IrIn2 (P-62m)

IrIn2 was built from IrGa2 (P-62m) by replacing Ga by In.

How was it computed?
PBEsol: plane-wave DFT (our DFT code), gave the structure
HSE06: hybrid DFT (our DFT code), relaxed for itself
PET-MAD-S 1.6: machine-learned potential, relaxed for itself
r2SCAN: meta-GGA DFT (GPAW), relaxed for itself

Computing times, on virtual CPUs of a shared AMD EPYC server
Method | k-points | One run
PBEsol (our DFT code) | 5×5×9 | 34 s on 1 CPU
r2SCAN (GPAW) | 5×5×9 | not given
HSE06 (our DFT code) | 5×5×9 | 51 s on 8 CPUs
PET-MAD-S 1.6 | n/a | under 1 s on 1 CPU
One run is the wall time to compute the 9-atom cell from scratch, at fixed geometry with those k-points, plus any analysis of its bands, orbitals and charges, which differs between methods.

HSE06 tends to make a metal's bands too wide and its moments too large, so a GGA is often nearer to measurement. The density of states is a broadened average over interpolated bands, and can be 20% or more from the value at the Fermi level itself.

Where are the atoms?
data_IrIn2
_symmetry_space_group_name_H-M 'P-62m'
_symmetry_Int_Tables_number 189
_cell_length_a 7.368
_cell_length_b 7.368
_cell_length_c 3.644
_cell_angle_alpha 90
_cell_angle_beta 90
_cell_angle_gamma 120
loop_
_atom_site_label
_atom_site_fract_x
_atom_site_fract_y
_atom_site_fract_z
In1 0 0.391 0
In2 0 0.7303 0.5
Ir1 0 0 0
Ir2 0.3333 0.6667 0.5

What does the calculation predict?
Property | Method and value
Formation energy (eV/atom) | PBEsol gives −0.089, HSE06 gives −0.199, PET-MAD-S 1.6 gives −0.180, r2SCAN gives −0.192
Volume per atom (Å³) | PBEsol gives 19.03, HSE06 gives 19.22, PET-MAD-S 1.6 gives 19.34, r2SCAN gives 19.35
Bulk modulus (GPa) | PBEsol gives 124, PET-MAD-S 1.6 gives 96
Density of states at E_F (states/eV per atom) | PBEsol gives 0.37, HSE06 gives 0.27, r2SCAN gives 0.35
Shear modulus (GPa) | PBEsol gives 36, PET-MAD-S 1.6 gives 26
Debye temperature from elasticity (K) | PBEsol gives 217, PET-MAD-S 1.6 gives 184

It has no band gap in PBEsol, and the states at the Fermi level are mainly Ir d and In p. It has none in HSE06 either.

What is known of its stability?
At 0 K, PBEsol finds an imaginary vibration in a supercell of 144 atoms, which may only come from too few k-points.